Computed properties of Na2H4InO4F (P4/nmm)

This crystal was derived from Na2H4AlO4Cl (P4/nmm) by replacing Al by B, then replacing B by In, then replacing Cl by F.

We optimised the atoms and lattice with plane-wave HSE06 in VASP, keeping the symmetry. We then ran G0W0@r2SCAN (VASP) on the result. For comparison we relaxed it with r2SCAN (VASP).

Computing times, on virtual CPUs of a shared AMD EPYC server
Method | k-points | One run
HSE06 (VASP) | 2×2×3 | 5.2 min on 12 CPUs
r2SCAN (VASP) | 3×3×4 | 3.6 min on 2 CPUs
SCAN (VASP) | 3×3×4 | 8.2 min on 1 CPU
DD-RSH-CAM (VASP) | 2×2×2 | 4.5 min on 4 CPUs
G0W0@r2SCAN (VASP) | 2×2×2 | 7 min on 16 CPUs
evGW0@PBEsol (VASP) | 1×1×2 | 7.2 min on 4 CPUs
One run is the wall time to compute the 24-atom cell from scratch, at fixed geometry with those k-points, plus any analysis of its bands, orbitals and charges, which differs between methods. One run of DD-RSH-CAM (VASP) leaves out the run for its permittivity. Semilocal runs correct the energies, forces and stresses of HSE06 (VASP) for a coarse k-mesh, and a single run's time leaves them out.

A machine-learned potential finds that this structure, once disturbed, distorts and gains at least 19 meV per atom. The G0W0@r2SCAN gap is rough, as its basis and k-mesh aren't fully converged. The HSE06 k-mesh is coarse, which can put its gap about 0.05 eV off.

{"space_group": "P4/nmm (No. 129, origin choice 1)", "abc_angstrom": [7.875, 7.875, 4.899], "angles": [90, 90, 90], "sites": [["H", "8i", 0, 0.3115, 0.1338], ["O", "8i", 0, 0.2092, 0.2481], ["Na", "4e", 0.25, 0.25, 0.5], ["In", "2a", 0, 0, 0], ["F", "2c", 0.5, 0, 0.0465]]}

Na has 4 O at 2.35 Å; In has 4 O at 2.05 Å.

At 0 K, the machine-learned potential SevenNet-l3i5+D3(BJ) finds it unstable, with imaginary vibration at the zone centre (down to 32i cm⁻¹).

Property | HSE06 | G0W0@r2SCAN | r2SCAN
Band gap (eV) | 5.05 | 6.24 | 3.83
Formation energy (eV/atom) | −1.516 | n/a | −1.573
Volume per atom (Å³) | 12.66 | n/a | 12.29
Harmonic-mean electron mass (m_e) | 0.539 | n/a | 0.538
Harmonic-mean hole mass (m_e) | 4.29 | n/a | n/a

The self-consistent evGW0@PBEsol in the program VASP gives a band gap of 6.57 eV. The hybrid DD-RSH-CAM in the program VASP disagrees on the band gap, giving 8.40 eV.